W2RhCo5 (Amm2)

The starting structure is that of WCo3 (P6_3/mmc), with 1/6 of the Co replaced by Rh in one ordered arrangement.

VASP relaxed the cell in PBEsol, with PBE PAW potentials (Co, Rh_pv, W_sv), a 450 eV cutoff, Gaussian smearing of 0.1 eV. A copy was also relaxed with the machine-learned potential PET-OMat-S.

Computing times, on virtual CPUs of a shared server
Method | k-points | One run
PBEsol (VASP) | 10×9×9 | 2.7 min on 12 CPUs
PET-OMat-S | n/a | under 1 s on 1 CPU
One run is the wall time to compute the 8-atom cell from scratch, at fixed geometry with those k-points, plus any analysis of its bands, orbitals and charges, which differs between methods.

The density of states is a broadened average over interpolated bands, and can be 20% or more from the value at the Fermi level itself. The spins were started parallel, and another order may lie lower.

The crystal is orthorhombic (Amm2). Its primitive cell in POSCAR format:
W2RhCo5
1.0
0 0 4.0946
2.5103 -4.4548 0
5.1134 0 0
Co Rh W
5 1 2
Direct
0.5 0.6743 0.1608
0 0.8298 0.3293
0 0.8376 0.8376
0.5 0.1608 0.6743
0 0.3293 0.8298
0.5 0.1607 0.1607
0.5 0.6667 0.6667
0 0.3408 0.3408

At 0 K, PET-OMat-S finds no imaginary vibration in a supercell of 64 atoms.

Spin moment per atom (μB): PBEsol gives 0.19
Volume per atom (Å³): PBEsol gives 11.66, PET-OMat-S gives 12.07
Bulk modulus (GPa): PET-OMat-S gives 256
Density of states at E_F (states/eV per atom): PBEsol gives 0.71

It has no band gap in PBEsol, and the states at the Fermi level are mainly Co d.